Relaxed structures: MgIrAgIn

In MgIrAgIn, every Ir atom was replaced by Co, Ni or Ru. Each began in the structure of MgIrAgIn, and the atoms and the lattice relaxed within its symmetry.

MgCoAgIn (P-42m), spin-polarized, relaxed in PBEsol (GPAW):
{"group": "P-42m", "cell": {"a": 6.334, "c": 6.41}, "sites": [["Ag", "1a", 0, 0, 0], ["Ag", "1b", 0.5, 0.5, 0.5], ["Ag", "2f", 0, 0.5, 0.5], ["Co", "1c", 0, 0, 0.5], ["Co", "1d", 0.5, 0.5, 0], ["Co", "2e", 0, 0.5, 0], ["In", "4n", 0.2533, 0.2533, 0.2313], ["Mg", "4n", 0.2507, 0.2507, 0.7616]]}

MgNiAgIn (P-42m), relaxed in PBEsol (GPAW):
{"group": "P-42m", "cell": {"a": 6.293, "c": 6.544}, "sites": [["Ag", "1a", 0, 0, 0], ["Ag", "1b", 0.5, 0.5, 0.5], ["Ag", "2f", 0, 0.5, 0.5], ["In", "4n", 0.253, 0.253, 0.2328], ["Mg", "4n", 0.2504, 0.2504, 0.7614], ["Ni", "1c", 0, 0, 0.5], ["Ni", "1d", 0.5, 0.5, 0], ["Ni", "2e", 0, 0.5, 0]]}

MgRuAgIn (P-42m), relaxed in PBEsol (GPAW):
{"group": "P-42m", "cell": {"a": 6.519, "c": 6.261}, "sites": [["Ag", "1a", 0, 0, 0], ["Ag", "1b", 0.5, 0.5, 0.5], ["Ag", "2f", 0, 0.5, 0.5], ["In", "4n", 0.2511, 0.2511, 0.2378], ["Mg", "4n", 0.2502, 0.2502, 0.7593], ["Ru", "1c", 0, 0, 0.5], ["Ru", "1d", 0.5, 0.5, 0], ["Ru", "2e", 0, 0.5, 0]]}

MgCoAgIn (P-42m), held on the lattice of MgIrAgIn, spin-polarized, relaxed in r2SCAN (VASP):
{"group": "P-42m", "cell": {"a": 6.242, "c": 7.007}, "sites": [["Ag", "1a", 0, 0, 0], ["Ag", "1b", 0.5, 0.5, 0.5], ["Ag", "2f", 0, 0.5, 0.5], ["Co", "1c", 0, 0, 0.5], ["Co", "1d", 0.5, 0.5, 0], ["Co", "2e", 0, 0.5, 0], ["In", "4n", 0.2533, 0.2533, 0.2323], ["Mg", "4n", 0.2514, 0.2514, 0.7645]]}

MgCoAgIn (P-42m), held on the lattice of MgIrAgIn, spin-polarized, relaxed in PBEsol (GPAW) (doubtful):
{"group": "P-42m", "cell": {"a": 6.157, "c": 7.075}, "sites": [["Ag", "1a", 0, 0, 0], ["Ag", "1b", 0.5, 0.5, 0.5], ["Ag", "2f", 0, 0.5, 0.5], ["Co", "1c", 0, 0, 0.5], ["Co", "1d", 0.5, 0.5, 0], ["Co", "2e", 0, 0.5, 0], ["In", "4n", 0.2547, 0.2547, 0.2285], ["Mg", "4n", 0.2509, 0.2509, 0.7655]]}
